LaInS2 (Pmma)

This crystal was built from LaAuS2 (Pmma) by replacing Au by In.

We optimised the atoms and lattice with plane-wave r2SCAN in our DFT code, keeping the symmetry. For comparison we relaxed it with the hybrid HSE06 (our DFT code) and PBEsol (our DFT code).

Computing times, on virtual CPUs of a shared AMD EPYC server
Method | k-points | One run
r2SCAN (our DFT code) | 6×6×6 | 62 s on 1 CPU
PBEsol (our DFT code) | 6×6×6 | 33 s on 1 CPU
r2SCAN+SOC (our DFT code) | 6×6×6 | 75 s on 2 CPUs
HSE06 (our DFT code) | 6×6×6 | 66 s on 6 CPUs
One run is the wall time to compute the 8-atom cell from scratch, at fixed geometry with those k-points, plus any analysis of its bands, orbitals and charges, which differs between methods.

A machine-learned potential finds that this structure, once disturbed, distorts and gains at least 324 meV per atom. The formation energy's elemental references include the S8 molecule. HSE06 tends to make a metal's bands too wide and its moments too large, so a GGA is often nearer to measurement. The density of states is a broadened average over interpolated bands, and can be 20% or more from the value at the Fermi level itself.

data_LaInS2
_symmetry_space_group_name_H-M 'Pmma'
_symmetry_Int_Tables_number 51
_cell_length_a 6.113
_cell_length_b 5.566
_cell_length_c 5.998
_cell_angle_alpha 90
_cell_angle_beta 90
_cell_angle_gamma 90
loop_
_atom_site_label
_atom_site_fract_x
_atom_site_fract_y
_atom_site_fract_z
S1 0.25 0 0.2124
S2 0.25 0.5 0.5958
La1 0.25 0 0.7211
In1 0 0.5 0

Formation energy (eV/atom): r2SCAN gives −1.268, HSE06 gives −1.153, PBEsol gives −1.111
Volume per atom (Å³): r2SCAN gives 25.51, HSE06 gives 25.38, PBEsol gives 23.99
Density of states at E_F (states/eV per atom): r2SCAN gives 0.33, HSE06 gives 0.22, PBEsol gives 0.40
Highest phonon at Γ (cm⁻¹): r2SCAN gives 217, HSE06 gives 221, PBEsol gives 222

It has no band gap in r2SCAN, and the states at the Fermi level are mainly S p and La d. It has none in HSE06 either. LDA in the program GPAW has no result, as it didn't converge within the allowed steps.

At 0 K, r2SCAN finds it unstable, with imaginary vibration at the zone centre (down to 86i cm⁻¹).